Relaxed structures from a DFT study of interstitial Zn in CaF2 (Fm-3m)

They can include metastable forms and reference structures, such as a clean host or a free molecule. Learned potentials proposed many of the starting structures, and made any amorphous part.

A periodic cell (Ca20F40Zn), relaxed in r2SCAN:
61
Lattice="-2.7192 5.4383 8.1575 8.1575 5.4383 2.7192 -8.1575 5.4383 -2.7192" pbc="T T T"
F -4.08 4.079 -1.36
F -6.815 6.801 -1.407
Ca -0.034 0.023 -0.008
Ca -2.733 2.723 -0.025
Ca -5.428 5.424 -0.045
Ca -0.031 5.422 -0.006
Ca -2.73 8.159 -0.027
F -6.706 6.763 1.25
F -4.092 4.081 1.338
F -1.387 4.08 1.312
F 1.347 4.081 1.319
F -4.065 6.807 1.324
F -1.366 6.805 1.334
F -4.066 9.515 1.319
F -1.369 9.522 1.331
F 1.348 6.798 1.364
F 1.346 9.522 1.366
Ca -0.021 2.73 2.609
Ca -2.75 5.461 2.677
Ca 2.728 5.461 2.678
Zn -8.155 8.157 2.695
Ca -5.355 8.168 2.697
Ca -0.017 8.164 2.695
Ca -2.747 10.86 2.674
F -1.461 4.153 3.972
F 1.425 4.184 3.989
F -1.37 6.816 4.049
F 6.771 6.812 4.034
F -1.374 9.481 4.049
F -1.435 12.139 3.971
F -4.067 6.804 4.057
F 1.351 6.839 4.059
F 4.066 6.802 4.054
F -4.061 9.528 4.057
F 1.354 9.513 4.057
F -9.605 9.595 4.14
F -6.727 9.582 4.143
F -4.11 12.241 4.052
Ca -0.01 5.542 5.412
Ca -2.731 8.159 5.419
Ca 2.71 8.166 5.411
Ca -0.025 10.771 5.426
Ca -5.432 10.897 5.435
Ca -2.809 13.597 5.409
F -4.092 6.801 6.774
F -1.373 6.823 6.771
F 1.349 6.815 6.778
F -4.094 9.516 6.77
F -1.386 9.487 6.786
F 1.348 9.485 6.784
F 4.04 9.522 6.774
F 1.426 12.144 6.843
F -6.813 12.244 6.773
F -4.108 12.245 6.783
F -1.447 12.155 6.857
Ca -0.007 8.162 8.136
Ca 2.728 10.858 8.152
Ca -0.016 13.6 8.222
F 1.349 9.523 9.495
F 4.05 9.51 9.502
F 1.36 12.246 9.506

A periodic cell (Ca20F40Zn, charge +2), relaxed in HSE06:
61
Lattice="-2.7192 5.4383 8.1575 8.1575 5.4383 2.7192 -8.1575 5.4383 -2.7192" pbc="T T T"
F -6.774 6.782 -1.349
Ca -2.72 2.716 -0.003
Ca -5.422 5.44 -0.007
Ca -0.017 5.44 0.003
Ca -2.719 8.159 -0.002
F -4.073 4.082 1.336
F 1.336 6.782 1.342
F 1.34 9.528 1.347
F -1.361 4.089 1.373
F 1.379 4.09 1.366
F -4.092 6.786 1.355
F -1.379 6.793 1.351
F -4.085 9.527 1.358
F -1.374 9.521 1.35
F -6.902 6.904 1.47
Ca 0.015 2.716 2.513
Ca -2.724 5.436 2.699
Ca 2.733 5.431 2.717
Ca 8.144 5.431 2.715
Zn -8.157 8.157 2.715
Ca -5.235 8.156 2.728
Ca -0.039 8.157 2.681
Ca -2.719 10.881 2.702
F 1.363 6.803 4.047
F -9.432 9.427 3.979
F -6.921 9.404 3.964
F 1.365 9.517 4.047
F -4.09 6.785 4.096
F -1.39 6.795 4.071
F 4.085 6.791 4.061
F 6.799 6.786 4.083
F -4.097 9.531 4.099
F -1.39 9.51 4.073
F -4.065 12.224 4.057
F -1.24 3.969 4.186
F 1.27 3.984 4.174
F -1.254 12.33 4.169
Ca -0.001 5.655 5.436
Ca 2.756 8.156 5.397
Ca 0.001 10.658 5.435
Ca -2.921 13.598 5.424
Ca -2.756 8.157 5.475
Ca -5.433 10.875 5.454
F -1.251 12.347 6.679
F 1.259 12.327 6.701
F -4.085 6.792 6.81
F -1.362 6.806 6.824
F 1.39 6.793 6.801
F -6.796 9.527 6.778
F -4.085 9.521 6.815
F -1.364 9.52 6.825
F 1.39 9.508 6.799
F 4.096 9.531 6.772
F -6.778 12.231 6.802
F -4.063 12.225 6.797
Ca 0.039 8.157 8.19
Ca 2.718 10.882 8.168
Ca -0.014 13.594 8.357
F 1.374 9.522 9.521
F 4.083 9.527 9.513
F 1.358 12.226 9.507

A periodic cell (Ca20F40Zn, charge +1, net moment 1 μB), relaxed in HSE06:
61
Lattice="-2.7192 5.4383 8.1575 8.1575 5.4383 2.7192 -8.1575 5.4383 -2.7192" pbc="T T T"
F -6.79 6.788 -1.38
F -4.078 6.793 -1.356
F -4.079 4.079 -1.346
Ca -2.719 2.718 -0.003
Ca -5.427 5.44 0.003
Ca -2.719 8.156 -0.003
F -1.358 4.079 1.339
F 1.368 4.085 1.341
F -1.36 6.793 1.35
F -1.361 9.519 1.349
F -4.071 4.081 1.356
F 4.08 4.081 1.364
F -6.791 6.795 1.355
F -4.059 6.793 1.357
F 1.351 6.788 1.374
F 4.078 6.793 1.376
F -4.061 9.518 1.358
F 1.351 9.523 1.372
Ca 0.008 2.715 2.554
Ca -2.712 5.434 2.706
Ca 2.73 5.434 2.723
Zn -8.16 8.168 2.716
Ca -5.277 8.153 2.724
Ca -0.023 8.158 2.697
Ca -2.714 10.879 2.705
F -1.357 4.08 4.074
F 1.363 4.08 4.078
F -4.061 6.787 4.083
F -1.368 6.816 4.071
F 1.365 6.816 4.066
F 4.086 6.794 4.076
F 6.799 6.793 4.056
F -9.52 9.516 4.074
F -6.801 9.52 4.079
F -4.064 9.523 4.084
F -1.369 9.501 4.071
F 1.364 9.499 4.066
F -4.097 12.226 4.068
F -1.361 12.235 4.069
Ca 0.001 5.616 5.436
Ca 2.738 8.158 5.412
Ca 0 10.709 5.435
Ca -5.445 10.872 5.446
Ca -2.883 13.592 5.428
Ca -2.738 8.158 5.459
F -4.085 6.794 6.795
F -1.364 6.815 6.805
F 1.369 6.817 6.8
F -4.085 9.519 6.796
F -1.363 9.499 6.805
F 1.369 9.501 6.799
F 4.063 9.523 6.787
F -4.098 12.231 6.794
F -1.365 12.233 6.796
F 1.362 12.234 6.802
Ca -2.73 10.878 8.149
Ca 0.024 8.158 8.174
Ca 2.713 10.879 8.166
Ca -0.007 13.592 8.317
F 4.061 9.518 9.513
Ca 5.428 10.872 10.867

A periodic cell (Ca20F40Zn), relaxed in HSE06:
61
Lattice="-2.7192 5.4383 8.1575 8.1575 5.4383 2.7192 -8.1575 5.4383 -2.7192" pbc="T T T"
F -6.8 6.796 -1.399
F -4.083 6.797 -1.36
F -4.071 4.07 -1.333
Ca -2.72 2.717 -0.003
Ca -5.417 5.421 -0.017
Ca -0.02 5.421 0.011
Ca -2.719 8.156 -0.002
F -1.367 4.069 1.327
F 1.358 4.078 1.322
F -6.709 6.713 1.267
F -4.047 6.802 1.349
F -4.049 9.508 1.349
F -4.077 4.078 1.361
F 4.075 4.076 1.358
F -1.355 6.796 1.355
F 1.362 6.795 1.393
F 4.086 6.802 1.387
F -1.355 9.515 1.355
F 1.362 9.517 1.391
Ca 0.004 2.716 2.613
Ca -2.731 5.452 2.696
Ca 2.74 5.452 2.704
Ca 8.137 5.452 2.729
Zn -8.159 8.164 2.716
Ca -5.336 8.155 2.72
Ca -0.004 8.158 2.712
Ca -2.733 10.86 2.695
F -1.446 4.164 3.991
F 1.446 4.162 3.989
F 6.79 6.802 4.044
F -1.45 12.154 3.986
F -4.041 6.795 4.073
F -1.352 6.828 4.072
F 1.364 6.827 4.083
F 4.081 6.797 4.08
F -4.045 9.516 4.074
F -1.353 9.49 4.072
F 1.363 9.489 4.083
F -4.115 12.233 4.079
F -9.604 9.599 4.163
F -6.713 9.603 4.162
Ca 0.001 5.55 5.435
Ca -2.723 8.157 5.44
Ca 2.724 8.157 5.43
Ca 0 10.772 5.435
Ca -2.823 13.594 5.432
Ca -5.426 10.891 5.455
F -4.08 6.797 6.79
F -1.363 6.826 6.788
F 1.352 6.829 6.799
F -4.08 9.516 6.791
F -1.363 9.488 6.788
F 1.353 9.49 6.798
F 4.044 9.516 6.797
F -4.109 12.241 6.803
F -1.448 12.15 6.884
F 1.451 12.153 6.883
Ca 0.005 8.157 8.158
Ca 2.733 10.86 8.176
Ca -0.003 13.593 8.257
F 4.049 9.509 9.522

A periodic cell (Ca20F40Zn, charge -1, net moment 1 μB), relaxed in HSE06:
61
Lattice="-2.7192 5.4383 8.1575 8.1575 5.4383 2.7192 -8.1575 5.4383 -2.7192" pbc="T T T"
F -6.692 6.789 -1.42
Ca -2.691 2.654 -0.092
Ca -2.694 8.131 -0.083
Ca -5.285 5.459 0.093
F -3.939 3.944 1.217
F -1.399 6.623 1.25
F -1.324 9.349 1.188
F 1.431 9.411 1.223
F -1.315 4.016 1.3
F 1.376 4.02 1.287
F 1.364 6.679 1.327
F -3.986 6.859 1.295
F -4.051 9.502 1.34
F 4.101 4.056 1.382
F -6.863 7.111 1.436
Ca -0.106 7.792 2.621
Ca -0.017 2.665 2.659
Ca -2.807 5.33 2.674
Ca 2.747 5.407 2.702
Ca -5.383 8.141 2.713
Ca -2.783 10.866 2.689
Zn 0.166 10.425 3.025
F -1.682 9.151 3.777
F -1.341 3.945 4.019
F 1.384 4.187 4.024
F -1.371 6.567 4.035
F 1.354 6.831 4.049
F 6.716 6.796 3.967
F -9.509 9.497 4.014
F -6.819 9.513 4.04
F -4.131 12.241 4.028
F -4.014 6.79 4.061
F 4.037 6.768 4.054
F -4.175 9.531 4.078
F -1.468 12.111 4.21
F 2.521 10.621 5.165
Ca 0.018 5.381 5.405
Ca -2.715 8.096 5.403
Ca 2.695 8.265 5.396
Ca -5.444 10.876 5.378
Ca -2.69 13.539 5.43
Ca 0.236 10.985 5.664
F -4.054 6.729 6.741
F 1.343 6.774 6.75
F -4.05 9.459 6.745
F -1.326 9.512 6.673
F -4.033 12.177 6.741
F -1.361 6.775 6.761
F 4.158 9.435 6.828
F -6.754 9.52 6.751
F -6.745 12.215 6.757
F -1.294 12.231 6.863
F 1.452 12.327 6.94
F 1.328 9.435 6.962
Ca 0.003 8.099 8.139
Ca -2.695 10.782 8.084
Ca 2.783 10.827 8.099
Ca -2.691 16.267 8.138
Ca 0.034 13.601 8.163
F 4.099 9.48 9.457
F 1.374 12.198 9.516

A periodic cell (Ca20F40Zn, charge -2), relaxed in HSE06:
61
Lattice="-2.7192 5.4383 8.1575 8.1575 5.4383 2.7192 -8.1575 5.4383 -2.7192" pbc="T T T"
F -6.748 6.779 -1.649
Ca -5.46 5.347 -0.286
Ca -2.716 2.674 -0.12
Ca -2.781 8.124 0.013
F -7.203 6.292 0.727
F -3.968 4.047 1.224
F 1.388 9.442 1.153
F -1.286 3.995 1.286
F 1.379 4.051 1.288
F -1.327 6.74 1.253
F 1.379 6.754 1.3
F -1.337 9.482 1.286
F -4.053 9.637 1.342
F 4.102 4.009 1.381
Zn -5.176 5.994 2.376
Ca 2.748 5.43 2.64
Ca 0.069 8.134 2.579
Ca 0.022 2.661 2.683
Ca -2.519 5.351 2.666
Ca -2.664 10.898 2.658
Ca -5.525 8.566 2.788
F -7.608 7.693 2.958
F 1.377 4.107 3.929
F -1.131 6.821 3.906
F 1.428 9.279 3.902
F -1.274 4.059 4.019
F 1.48 6.713 4.031
F 4.151 6.834 4.025
F 6.845 6.757 4.047
F -9.512 9.533 3.983
F -1.304 9.501 3.987
F -4.112 12.161 4.022
F -1.499 12.245 4.034
F -3.961 9.577 4.052
F -6.817 9.925 4.061
F -3.499 6.357 4.393
F -5.716 7.707 4.853
Ca 0.004 5.501 5.331
Ca 0.034 10.893 5.315
Ca -2.713 8.148 5.374
Ca 2.768 8.206 5.373
Ca -5.373 10.926 5.425
Ca -2.657 13.562 5.436
F -1.342 6.788 6.632
F 1.374 7.003 6.713
F -6.779 9.478 6.701
F -1.415 9.47 6.715
F -6.765 12.199 6.707
F 4.189 9.291 6.76
F -4.076 9.537 6.759
F -1.388 12.126 6.837
F -4.063 12.246 6.765
F -4.035 6.803 6.878
F 1.19 9.64 6.927
Ca 0.167 13.58 7.917
Ca -2.707 5.408 8.051
Ca 0.009 8.18 8.08
Ca -2.69 10.829 8.106
Ca 2.819 10.898 8.063
F 4.096 9.499 9.47
F 1.302 12.128 9.492

A periodic cell (Ca20F40Zn, charge +2), relaxed in DD-RSH-CAM:
61
Lattice="-2.7192 5.4383 8.1575 8.1575 5.4383 2.7192 -8.1575 5.4383 -2.7192" pbc="T T T"
F -6.773 6.781 -1.343
Ca -2.719 2.715 -0.003
Ca -5.415 5.433 -0.014
Ca -0.023 5.433 0.01
Ca -2.719 8.16 -0.003
F -4.074 4.081 1.335
F 1.335 6.781 1.336
F 1.34 9.527 1.344
F -1.364 4.088 1.379
F 1.379 4.089 1.371
F -4.099 6.786 1.352
F -1.38 6.794 1.352
F -4.089 9.526 1.357
F -1.374 9.521 1.352
F -6.92 6.923 1.487
Ca 0.013 2.716 2.517
Ca -2.731 5.443 2.693
Ca 2.737 5.436 2.712
Ca 8.14 5.436 2.72
Zn -8.157 8.156 2.715
Ca -5.24 8.158 2.726
Ca -0.036 8.157 2.681
Ca -2.724 10.876 2.698
F -6.938 9.384 3.946
F 1.363 6.801 4.049
F -9.42 9.415 3.968
F 1.366 9.522 4.048
F -4.094 6.786 4.095
F -1.389 6.79 4.07
F 4.084 6.792 4.061
F 6.798 6.787 4.087
F -4.102 9.532 4.1
F -1.388 9.512 4.072
F -4.061 12.225 4.057
F -1.223 3.949 4.205
F 1.258 3.972 4.185
F -1.244 12.342 4.181
Ca -0.001 5.648 5.436
Ca 2.755 8.156 5.399
Ca 0.001 10.665 5.435
Ca -2.917 13.599 5.426
Ca -2.755 8.157 5.472
Ca -5.425 10.882 5.46
F 1.248 12.338 6.69
F -1.234 12.367 6.662
F -4.084 6.793 6.81
F -1.363 6.804 6.822
F 1.389 6.788 6.801
F -6.793 9.527 6.772
F -4.083 9.52 6.816
F -1.365 9.524 6.823
F 1.388 9.51 6.799
F 4.101 9.532 6.771
F -6.777 12.233 6.8
F -4.057 12.225 6.8
Ca 0.036 8.157 8.19
Ca 2.723 10.877 8.172
Ca -0.013 13.594 8.353
F 1.373 9.521 9.519
F 4.087 9.527 9.514
F 1.359 12.226 9.503

A periodic cell (Ca20F40Zn, charge +1, net moment 1 μB), relaxed in DD-RSH-CAM:
61
Lattice="-2.7192 5.4383 8.1575 8.1575 5.4383 2.7192 -8.1575 5.4383 -2.7192" pbc="T T T"
F -6.79 6.788 -1.382
F -4.08 6.794 -1.356
F -4.082 4.078 -1.343
Ca -2.719 2.717 -0.002
Ca -5.428 5.443 0.005
Ca -2.719 8.156 -0.003
F -1.356 4.078 1.338
F 1.367 4.084 1.34
F -1.359 9.518 1.35
F -4.071 4.081 1.357
F 4.078 4.08 1.364
F -6.791 6.799 1.357
F -4.057 6.794 1.36
F -1.358 6.794 1.351
F 1.353 6.788 1.376
F 4.076 6.794 1.379
F -4.06 9.516 1.361
F 1.353 9.523 1.372
Ca 0.009 2.714 2.542
Ca -2.709 5.431 2.707
Ca 2.729 5.43 2.726
Zn -8.161 8.171 2.716
Ca -5.266 8.153 2.725
Ca -0.021 8.159 2.696
Ca -2.711 10.881 2.706
F -1.352 4.075 4.077
F 1.36 4.076 4.082
F -4.059 6.788 4.083
F -1.365 6.817 4.072
F 1.364 6.816 4.07
F 4.085 6.794 4.077
F 6.802 6.793 4.054
F -9.517 9.512 4.068
F -6.806 9.515 4.076
F -4.063 9.522 4.083
F -1.365 9.501 4.072
F 1.363 9.5 4.07
F -4.098 12.226 4.069
F -1.359 12.24 4.07
Ca 0.001 5.621 5.435
Ca 2.74 8.158 5.414
Ca 0.001 10.707 5.435
Ca -5.449 10.869 5.445
Ca -2.895 13.591 5.427
Ca -2.739 8.158 5.456
F -4.085 6.794 6.794
F -1.364 6.816 6.8
F 1.366 6.817 6.799
F -4.085 9.519 6.795
F -1.362 9.5 6.801
F 1.366 9.501 6.798
F 4.063 9.522 6.788
F -4.1 12.232 6.792
F -1.366 12.238 6.794
F 1.359 12.239 6.802
Ca -2.729 10.881 8.147
Ca 0.022 8.158 8.174
Ca 2.711 10.882 8.165
Ca -0.008 13.591 8.329
F 4.06 9.516 9.511
Ca 5.429 10.869 10.863

A periodic cell (Ca20F40Zn), relaxed in DD-RSH-CAM:
61
Lattice="-2.7192 5.4383 8.1575 8.1575 5.4383 2.7192 -8.1575 5.4383 -2.7192" pbc="T T T"
F -6.802 6.798 -1.401
F -4.087 6.796 -1.36
F -4.07 4.065 -1.333
Ca -2.718 2.718 -0.001
Ca -5.416 5.417 -0.017
Ca -0.022 5.417 0.011
Ca -2.72 8.156 -0.002
F -1.367 4.066 1.328
F 1.355 4.075 1.321
F -6.705 6.713 1.263
F -4.048 6.806 1.349
F -4.05 9.504 1.349
F -4.075 4.077 1.364
F 4.071 4.077 1.36
F -1.351 6.797 1.353
F 1.365 6.798 1.395
F 4.087 6.807 1.388
F -1.352 9.515 1.353
F 1.365 9.513 1.393
Ca 0.005 2.716 2.605
Ca -2.731 5.456 2.695
Ca 2.74 5.455 2.704
Ca 8.136 5.455 2.729
Zn -8.159 8.164 2.716
Ca -5.329 8.154 2.721
Ca -0.003 8.159 2.715
Ca -2.734 10.855 2.694
F -1.448 4.164 3.987
F 1.449 4.163 3.987
F 6.791 6.806 4.044
F -1.452 12.153 3.982
F -4.04 6.798 4.071
F -1.348 6.828 4.072
F 1.364 6.827 4.086
F 4.082 6.797 4.084
F -4.043 9.513 4.071
F -1.349 9.491 4.072
F 1.363 9.49 4.087
F -4.118 12.237 4.081
F -9.607 9.6 4.165
F -6.711 9.603 4.165
Ca 0.001 5.56 5.435
Ca -2.719 8.158 5.439
Ca 2.72 8.159 5.431
Ca 0 10.762 5.436
Ca -2.83 13.592 5.431
Ca -5.426 10.893 5.457
F -4.082 6.797 6.787
F -1.363 6.826 6.784
F 1.349 6.829 6.799
F -4.082 9.515 6.788
F -1.363 9.489 6.785
F 1.349 9.491 6.799
F 4.043 9.513 6.8
F -4.11 12.245 6.803
F -1.451 12.15 6.888
F 1.454 12.153 6.889
Ca 0.004 8.158 8.155
Ca 2.734 10.855 8.177
Ca -0.005 13.593 8.265
F 4.049 9.503 9.522

A periodic cell (Ca20F40Zn, charge -1, net moment 1 μB), relaxed in DD-RSH-CAM:
61
Lattice="-2.7192 5.4383 8.1575 8.1575 5.4383 2.7192 -8.1575 5.4383 -2.7192" pbc="T T T"
F -6.684 6.797 -1.421
Ca -2.695 2.663 -0.091
Ca -2.686 8.135 -0.077
Ca -5.284 5.473 0.103
F -3.942 3.955 1.22
F -1.406 6.601 1.243
F -1.296 9.335 1.175
F 1.42 9.43 1.196
F -1.308 4.007 1.298
F 1.376 4.018 1.288
F 1.359 6.675 1.328
F -3.986 6.863 1.295
F -4.048 9.51 1.344
F 4.105 4.058 1.388
F 4.093 6.765 1.367
F -6.868 7.112 1.455
Ca -0.122 7.758 2.621
Ca -0.016 2.65 2.658
Ca -2.817 5.326 2.676
Ca 2.748 5.41 2.703
Ca -5.372 8.142 2.721
Ca -2.792 10.876 2.688
Zn 0.158 10.37 3.034
F -1.724 9.121 3.713
F -1.341 3.936 4.01
F 1.386 4.173 4.022
F -1.376 6.548 4.033
F 6.707 6.794 3.952
F -9.511 9.501 4.002
F -6.819 9.518 4.047
F -4.141 12.244 4.027
F -4.008 6.792 4.065
F 1.349 6.798 4.051
F 4.03 6.776 4.061
F -4.18 9.546 4.082
F -1.482 12.099 4.218
F 2.533 10.629 5.176
Ca 0.02 5.376 5.405
Ca -2.711 8.099 5.396
Ca 2.691 8.274 5.4
Ca -5.447 10.882 5.386
Ca -2.688 13.54 5.428
Ca 0.255 11.003 5.676
F -4.052 6.734 6.739
F -4.045 9.458 6.743
F -1.321 9.518 6.668
F -4.026 12.181 6.741
F -1.362 6.779 6.759
F 1.341 6.782 6.758
F 4.155 9.433 6.826
F -6.76 9.534 6.761
F -6.743 12.219 6.767
F -1.279 12.237 6.867
F 1.334 9.451 6.968
F 1.468 12.338 6.95
Ca 0.005 8.107 8.136
Ca -2.691 10.78 8.077
Ca 2.787 10.834 8.1
Ca -2.686 16.267 8.135
Ca 0.041 13.605 8.166
F 4.099 9.488 9.451

A periodic cell (Ca20F40Zn, charge -2), relaxed in DD-RSH-CAM:
61
Lattice="-2.7192 5.4383 8.1575 8.1575 5.4383 2.7192 -8.1575 5.4383 -2.7192" pbc="T T T"
F -6.747 6.764 -1.654
Ca -5.485 5.339 -0.306
Ca -2.717 2.681 -0.121
Ca -2.776 8.125 0.007
F -7.218 6.276 0.717
F 1.375 9.43 1.136
F -3.957 4.042 1.228
F -1.278 3.995 1.296
F 1.376 4.044 1.29
F -1.309 6.734 1.25
F 1.377 6.747 1.306
F -1.344 9.481 1.278
F 4.104 4.007 1.392
F -4.059 9.665 1.354
Zn -5.166 5.994 2.357
Ca 2.747 5.428 2.638
Ca 0.058 8.128 2.573
Ca 0.026 2.655 2.686
Ca -2.506 5.346 2.691
Ca -2.66 10.9 2.668
Ca -5.536 8.58 2.8
F -7.605 7.693 2.969
F 1.374 4.113 3.932
F -1.126 6.808 3.896
F 1.44 9.267 3.863
F -1.259 4.052 4.02
F 1.489 6.71 4.035
F 4.157 6.844 4.028
F 6.846 6.76 4.05
F -9.509 9.536 3.984
F -1.303 9.5 3.995
F -4.113 12.159 4.018
F -1.493 12.244 4.04
F -3.963 9.581 4.064
F -6.817 9.927 4.063
F -3.484 6.339 4.42
F -5.726 7.705 4.852
Ca 0.003 5.508 5.332
Ca 0.033 10.903 5.313
Ca -2.721 8.146 5.38
Ca 2.771 8.216 5.368
Ca -5.371 10.925 5.428
Ca -2.648 13.562 5.438
F -1.347 6.795 6.633
F 1.364 7.007 6.702
F -6.789 9.474 6.696
F -1.426 9.471 6.717
F -6.772 12.194 6.681
F 4.211 9.278 6.758
F -4.079 9.544 6.767
F -1.389 12.131 6.835
F -4.063 12.253 6.764
F -4.043 6.807 6.878
F 1.167 9.656 6.948
Ca 0.174 13.577 7.907
Ca -2.711 5.412 8.044
Ca 0.005 8.181 8.085
Ca -2.684 10.83 8.106
Ca 2.821 10.909 8.061
F 4.093 9.502 9.468
F 1.309 12.132 9.497

A periodic cell (Ca20F40Zn, charge -1, atomic moments summing to 0.4 μB), relaxed in r2SCAN:
61
Lattice="-2.7192 5.4383 8.1575 8.1575 5.4383 2.7192 -8.1575 5.4383 -2.7192" pbc="T T T"
F -6.811 6.811 -1.422
Ca -2.709 2.723 -0.041
Ca -5.372 5.502 -0.043
Ca -0.046 5.451 0.007
Ca -2.65 8.204 -0.036
F -6.705 6.788 1.249
F -4.064 4.124 1.293
F -1.393 4.074 1.298
F 1.334 4.076 1.311
F -4.044 6.861 1.312
F -4.085 9.541 1.334
F -1.412 6.798 1.359
F 4.046 6.805 1.398
F -1.451 9.6 1.387
F 1.303 6.696 1.486
F 1.42 9.627 1.493
Ca -0.027 8.245 2.622
Ca -0.028 2.721 2.682
Ca 2.746 5.436 2.717
Ca -2.742 5.483 2.678
Ca -5.421 8.193 2.668
Ca -2.76 10.922 2.71
Zn -8.364 8.587 2.992
F -6.532 9.844 3.793
F -1.406 4.208 3.918
F 1.338 4.204 3.939
F -4.071 6.826 4.029
F 6.798 6.798 4.017
F -1.36 6.92 4.008
F 1.428 6.951 4.032
F -1.479 12.243 4.009
F 4.083 6.852 4.08
F -4.006 9.526 4.068
F -1.327 9.573 4.059
F 1.389 9.579 4.088
F -4.144 12.273 4.071
Ca 0.057 5.757 5.341
Ca -2.726 8.181 5.415
Ca 2.733 8.259 5.422
Ca -5.462 10.894 5.405
Ca 0.02 10.944 5.375
Ca -2.857 13.586 5.538
F -6.81 9.492 6.694
F -4.089 6.832 6.76
F -1.388 6.78 6.76
F 1.344 6.986 6.78
F -1.379 9.431 6.758
F -4.103 9.523 6.768
F 1.336 9.633 6.782
F 4.063 9.561 6.77
F -4.169 12.176 6.764
F -6.796 12.278 6.759
F -1.32 11.95 6.851
F 1.428 12.365 6.899
F -2.534 13.835 7.93
Ca 2.68 10.956 8.115
Ca -2.704 16.211 8.113
Ca -0.035 8.202 8.152
Ca -0.222 13.506 8.34
F 3.934 9.631 9.409
F 1.327 9.535 9.495

A periodic cell (Ca20F40Zn, charge -1, atomic moments summing to 0.4 μB), relaxed in r2SCAN:
61
Lattice="-2.7192 5.4383 8.1575 8.1575 5.4383 2.7192 -8.1575 5.4383 -2.7192" pbc="T T T"
F -6.812 6.758 -1.519
F -4.081 6.759 -1.351
Ca -5.53 5.311 -0.283
Ca -2.693 2.667 -0.05
Ca -2.745 8.133 0.135
F -7.078 6.538 1.035
F -4.012 3.969 1.219
F -1.24 6.669 1.224
F 1.304 9.419 1.202
F -1.339 4.044 1.329
F 1.361 4.042 1.329
F 1.382 6.763 1.309
F -1.305 9.569 1.279
F -4.118 9.674 1.281
F 4.073 4.015 1.36
Zn -5.237 5.748 2.304
F -2.889 7.921 2.51
Ca -0.104 8.101 2.642
Ca -0.021 2.692 2.675
Ca 2.705 5.434 2.66
Ca -2.57 5.513 2.73
Ca -2.677 10.854 2.682
Ca -5.212 8.378 2.816
F 1.347 9.323 3.897
F 1.384 6.702 4.044
F 4.095 6.796 4.032
F -9.49 9.477 4.008
F -4.108 12.261 4.037
F 1.399 3.958 4.078
F -1.295 4.064 4.05
F -1.244 6.733 4.128
F 6.81 6.781 4.061
F -1.298 9.528 4.067
F -6.743 9.559 4.085
F -1.443 12.235 4.072
F -4.004 9.675 4.183
F -4.143 6.832 4.339
Ca 0.068 5.387 5.423
Ca -2.666 8.145 5.369
Ca 2.738 8.161 5.38
Ca 0.006 10.833 5.398
Ca -2.72 13.562 5.418
Ca -5.415 10.919 5.455
F -1.334 6.754 6.736
F -6.794 9.452 6.696
F 1.299 12.332 6.714
F -4.062 6.762 6.832
F 1.373 6.783 6.786
F 1.291 9.429 6.835
F -4.069 9.48 6.781
F -1.353 9.462 6.77
F 4.197 9.484 6.806
F -4.08 12.227 6.781
F -1.367 12.176 6.763
Ca 0.004 8.113 8.139
Ca -2.69 10.806 8.087
Ca 2.699 10.799 8.127
Ca 0 13.542 8.085
F 1.363 12.186 9.448
F 4.057 9.463 9.495
Ca 5.422 10.849 10.779
